Relaxed structures: CsRb2KH4

In CsRb2KH4, every Cs atom was replaced by Na or Tl. Each began in the structure of CsRb2KH4, and the atoms and the lattice relaxed within its symmetry.

CsRb2KH4 (Cmmm), relaxed in HSE06 (our DFT code):
{"group": "Cmmm", "cell": {"a": 8.555, "b": 12.069, "c": 4.254}, "sites": [["Cs", "2a", 0, 0, 0], ["H", "4h", 0.2327, 0.5, 0.5], ["H", "4i", 0, 0.2587, 0], ["K", "2b", 0, 0.5, 0], ["Rb", "4f", 0.25, 0.25, 0.5]]}

CsRb2KH4 (Cmmm), relaxed in LDA (GPAW):
{"group": "Cmmm", "cell": {"a": 8.217, "b": 11.57, "c": 4.07}, "sites": [["Cs", "2a", 0, 0, 0], ["H", "4h", 0.2306, 0.5, 0.5], ["H", "4i", 0, 0.2598, 0], ["K", "2b", 0, 0.5, 0], ["Rb", "4f", 0.25, 0.25, 0.5]]}

CsRb2KH4 (Cmmm), relaxed in BEEF-vdW (VASP):
{"group": "Cmmm", "cell": {"a": 8.691, "b": 12.264, "c": 4.325}, "sites": [["Cs", "2a", 0, 0, 0], ["H", "4h", 0.2323, 0.5, 0.5], ["H", "4i", 0, 0.2589, 0], ["K", "2b", 0, 0.5, 0], ["Rb", "4f", 0.25, 0.25, 0.5]]}

CsRb2KH4 (Cmmm), relaxed in r2SCAN+D3(BJ)-ATM+SOC (our DFT code):
{"group": "Cmmm", "cell": {"a": 8.469, "b": 11.928, "c": 4.198}, "sites": [["Cs", "2a", 0, 0, 0], ["H", "4h", 0.2309, 0.5, 0.5], ["H", "4i", 0, 0.2596, 0], ["K", "2b", 0, 0.5, 0], ["Rb", "4f", 0.25, 0.25, 0.5]]}

CsRb2KH4 (Cmmm), relaxed in revPBE0 (our DFT code):
{"group": "Cmmm", "cell": {"a": 8.7, "b": 12.283, "c": 4.333}, "sites": [["Cs", "2a", 0, 0, 0], ["H", "4h", 0.2337, 0.5, 0.5], ["H", "4i", 0, 0.2582, 0], ["K", "2b", 0, 0.5, 0], ["Rb", "4f", 0.25, 0.25, 0.5]]}

CsRb2KH4 (Cmmm), relaxed in rev-vdW-DF2 (CP2K):
{"group": "Cmmm", "cell": {"a": 8.373, "b": 11.665, "c": 4.143}, "sites": [["Cs", "2a", 0, 0, 0], ["H", "4h", 0.2221, 0.5, 0.5], ["H", "4i", 0, 0.2619, 0], ["K", "2b", 0, 0.5, 0], ["Rb", "4f", 0.25, 0.25, 0.5]]}

Rb2NaKH4 (Cmmm), relaxed in PBEsol (our DFT code):
{"group": "Cmmm", "cell": {"a": 7.956, "b": 11.195, "c": 4.015}, "sites": [["H", "4h", 0.2471, 0, 0.5], ["H", "4i", 0, 0.2264, 0], ["K", "2b", 0, 0.5, 0], ["Na", "2a", 0, 0, 0], ["Rb", "4f", 0.25, 0.25, 0.5]]}

Rb2NaKH4 (Cmmm), relaxed in r2SCAN (our DFT code):
{"group": "Cmmm", "cell": {"a": 8.035, "b": 11.306, "c": 4.061}, "sites": [["H", "4h", 0.2481, 0, 0.5], ["H", "4i", 0, 0.2242, 0], ["K", "2b", 0, 0.5, 0], ["Na", "2a", 0, 0, 0], ["Rb", "4f", 0.25, 0.25, 0.5]]}

Rb2NaKH4 (Cmmm), relaxed in LDA (GPAW):
{"group": "Cmmm", "cell": {"a": 7.769, "b": 10.956, "c": 3.915}, "sites": [["H", "4h", 0.2437, 0, 0.5], ["H", "4i", 0, 0.2286, 0], ["K", "2b", 0, 0.5, 0], ["Na", "2a", 0, 0, 0], ["Rb", "4f", 0.25, 0.25, 0.5]]}

Rb2NaKH4 (Cmmm), relaxed in BEEF-vdW (VASP):
{"group": "Cmmm", "cell": {"a": 8.196, "b": 11.403, "c": 4.147}, "sites": [["H", "4h", 0.2461, 0.5, 0.5], ["H", "4i", 0, 0.2188, 0], ["K", "2b", 0, 0.5, 0], ["Na", "2a", 0, 0, 0], ["Rb", "4f", 0.25, 0.25, 0.5]]}

Rb2NaKH4 (Cmmm), relaxed in r2SCAN+D3(BJ)-ATM+SOC (our DFT code):
{"group": "Cmmm", "cell": {"a": 7.964, "b": 11.229, "c": 4.022}, "sites": [["H", "4h", 0.2455, 0, 0.5], ["H", "4i", 0, 0.2257, 0], ["K", "2b", 0, 0.5, 0], ["Na", "2a", 0, 0, 0], ["Rb", "4f", 0.25, 0.25, 0.5]]}

Rb2NaKH4 (Cmmm), relaxed in revPBE0 (our DFT code):
{"group": "Cmmm", "cell": {"a": 8.224, "b": 11.447, "c": 4.158}, "sites": [["H", "4h", 0.2412, 0.5, 0.5], ["H", "4i", 0, 0.216, 0], ["K", "2b", 0, 0.5, 0], ["Na", "2a", 0, 0, 0], ["Rb", "4f", 0.25, 0.25, 0.5]]}

Rb2NaKH4 (Cmmm), relaxed in rev-vdW-DF2 (CP2K):
{"group": "Cmmm", "cell": {"a": 7.961, "b": 10.999, "c": 4.015}, "sites": [["H", "4h", 0.231, 0.5, 0.5], ["H", "4i", 0, 0.2106, 0], ["K", "2b", 0, 0.5, 0], ["Na", "2a", 0, 0, 0], ["Rb", "4f", 0.25, 0.25, 0.5]]}

Rb2TlKH4 (Cmmm), unstable to distortion according to a learned potential, relaxed in PBEsol (our DFT code):
{"group": "Cmmm", "cell": {"a": 7.965, "b": 11.277, "c": 4.034}, "sites": [["H", "4h", 0.2464, 0, 0.5], ["H", "4i", 0, 0.246, 0], ["K", "2b", 0, 0.5, 0], ["Rb", "4f", 0.25, 0.25, 0.5], ["Tl", "2a", 0, 0, 0]]}

Rb2TlKH4 (Cmmm), unstable to distortion according to a learned potential, relaxed in r2SCAN (our DFT code):
{"group": "Cmmm", "cell": {"a": 8.095, "b": 11.449, "c": 4.092}, "sites": [["H", "4h", 0.2499, 0.5, 0.5], ["H", "4i", 0, 0.248, 0], ["K", "2b", 0, 0.5, 0], ["Rb", "4f", 0.25, 0.25, 0.5], ["Tl", "2a", 0, 0, 0]]}

Rb2TlKH4 (Cmmm), unstable to distortion according to a learned potential, relaxed in LDA (GPAW):
{"group": "Cmmm", "cell": {"a": 7.735, "b": 10.99, "c": 3.942}, "sites": [["H", "4h", 0.2448, 0, 0.5], ["H", "4i", 0, 0.2451, 0], ["K", "2b", 0, 0.5, 0], ["Rb", "4f", 0.25, 0.25, 0.5], ["Tl", "2a", 0, 0, 0]]}

Rb2TlKH4 (Cmmm), unstable to distortion according to a learned potential, relaxed in BEEF-vdW (VASP):
{"group": "Cmmm", "cell": {"a": 8.326, "b": 11.76, "c": 4.193}, "sites": [["H", "4h", 0.246, 0.5, 0.5], ["H", "4i", 0, 0.2508, 0], ["K", "2b", 0, 0.5, 0], ["Rb", "4f", 0.25, 0.25, 0.5], ["Tl", "2a", 0, 0, 0]]}

Rb2TlKH4 (Cmmm), unstable to distortion according to a learned potential, relaxed in r2SCAN+D3(BJ)-ATM+SOC (our DFT code):
{"group": "Cmmm", "cell": {"a": 7.995, "b": 11.334, "c": 4.062}, "sites": [["H", "4h", 0.2496, 0, 0.5], ["H", "4i", 0, 0.2478, 0], ["K", "2b", 0, 0.5, 0], ["Rb", "4f", 0.25, 0.25, 0.5], ["Tl", "2a", 0, 0, 0]]}

Rb2TlKH4 (Cmmm), unstable to distortion according to a learned potential, relaxed in revPBE0 (our DFT code):
{"group": "Cmmm", "cell": {"a": 8.322, "b": 11.737, "c": 4.183}, "sites": [["H", "4h", 0.2494, 0.5, 0.5], ["H", "4i", 0, 0.2482, 0], ["K", "2b", 0, 0.5, 0], ["Rb", "4f", 0.25, 0.25, 0.5], ["Tl", "2a", 0, 0, 0]]}

Rb2TlKH4 (Cmmm), unstable to distortion according to a learned potential, relaxed in rev-vdW-DF2 (CP2K):
{"group": "Cmmm", "cell": {"a": 7.998, "b": 11.283, "c": 4.043}, "sites": [["H", "4h", 0.2477, 0, 0.5], ["H", "4i", 0, 0.2462, 0], ["K", "2b", 0, 0.5, 0], ["Rb", "4f", 0.25, 0.25, 0.5], ["Tl", "2a", 0, 0, 0]]}

Rb2TlKH4 (Cmmm), held on the lattice of CsRb2KH4, relaxed in HSE06 (our DFT code):
{"group": "Cmmm", "cell": {"a": 8.555, "b": 12.069, "c": 4.254}, "sites": [["H", "4h", 0.2495, 0.5, 0.5], ["H", "4i", 0, 0.2477, 0], ["K", "2b", 0, 0.5, 0], ["Rb", "4f", 0.25, 0.25, 0.5], ["Tl", "2a", 0, 0, 0]]}

Rb2TlKH4 (Cmmm), held on the lattice of CsRb2KH4, relaxed in PBEsol (our DFT code):
{"group": "Cmmm", "cell": {"a": 8.414, "b": 11.865, "c": 4.18}, "sites": [["H", "4h", 0.247, 0, 0.5], ["H", "4i", 0, 0.2458, 0], ["K", "2b", 0, 0.5, 0], ["Rb", "4f", 0.25, 0.25, 0.5], ["Tl", "2a", 0, 0, 0]]}

Rb2TlKH4 (Cmmm), held on the lattice of CsRb2KH4, relaxed in r2SCAN (our DFT code):
{"group": "Cmmm", "cell": {"a": 8.537, "b": 12.027, "c": 4.234}, "sites": [["H", "4h", 0.2495, 0.5, 0.5], ["H", "4i", 0, 0.2479, 0], ["K", "2b", 0, 0.5, 0], ["Rb", "4f", 0.25, 0.25, 0.5], ["Tl", "2a", 0, 0, 0]]}

Rb2TlKH4 (Cmmm), held on the lattice of CsRb2KH4, relaxed in LDA (GPAW):
{"group": "Cmmm", "cell": {"a": 8.217, "b": 11.57, "c": 4.07}, "sites": [["H", "4h", 0.2457, 0, 0.5], ["H", "4i", 0, 0.2451, 0], ["K", "2b", 0, 0.5, 0], ["Rb", "4f", 0.25, 0.25, 0.5], ["Tl", "2a", 0, 0, 0]]}

Rb2TlKH4 (Cmmm), held on the lattice of CsRb2KH4, relaxed in BEEF-vdW (VASP):
{"group": "Cmmm", "cell": {"a": 8.691, "b": 12.264, "c": 4.325}, "sites": [["H", "4h", 0.2451, 0.5, 0.5], ["H", "4i", 0, 0.2511, 0], ["K", "2b", 0, 0.5, 0], ["Rb", "4f", 0.25, 0.25, 0.5], ["Tl", "2a", 0, 0, 0]]}

Rb2TlKH4 (Cmmm), held on the lattice of CsRb2KH4, relaxed in r2SCAN+D3(BJ)-ATM+SOC (our DFT code):
{"group": "Cmmm", "cell": {"a": 8.468, "b": 11.928, "c": 4.198}, "sites": [["H", "4h", 0.2497, 0.5, 0.5], ["H", "4i", 0, 0.2478, 0], ["K", "2b", 0, 0.5, 0], ["Rb", "4f", 0.25, 0.25, 0.5], ["Tl", "2a", 0, 0, 0]]}

Rb2TlKH4 (Cmmm), held on the lattice of CsRb2KH4, relaxed in revPBE0 (our DFT code):
{"group": "Cmmm", "cell": {"a": 8.7, "b": 12.282, "c": 4.333}, "sites": [["H", "4h", 0.249, 0.5, 0.5], ["H", "4i", 0, 0.2478, 0], ["K", "2b", 0, 0.5, 0], ["Rb", "4f", 0.25, 0.25, 0.5], ["Tl", "2a", 0, 0, 0]]}

Rb2TlKH4 (Cmmm), held on the lattice of CsRb2KH4, relaxed in rev-vdW-DF2 (CP2K):
{"group": "Cmmm", "cell": {"a": 8.372, "b": 11.666, "c": 4.143}, "sites": [["H", "4h", 0.2471, 0, 0.5], ["H", "4i", 0, 0.2447, 0], ["K", "2b", 0, 0.5, 0], ["Rb", "4f", 0.25, 0.25, 0.5], ["Tl", "2a", 0, 0, 0]]}
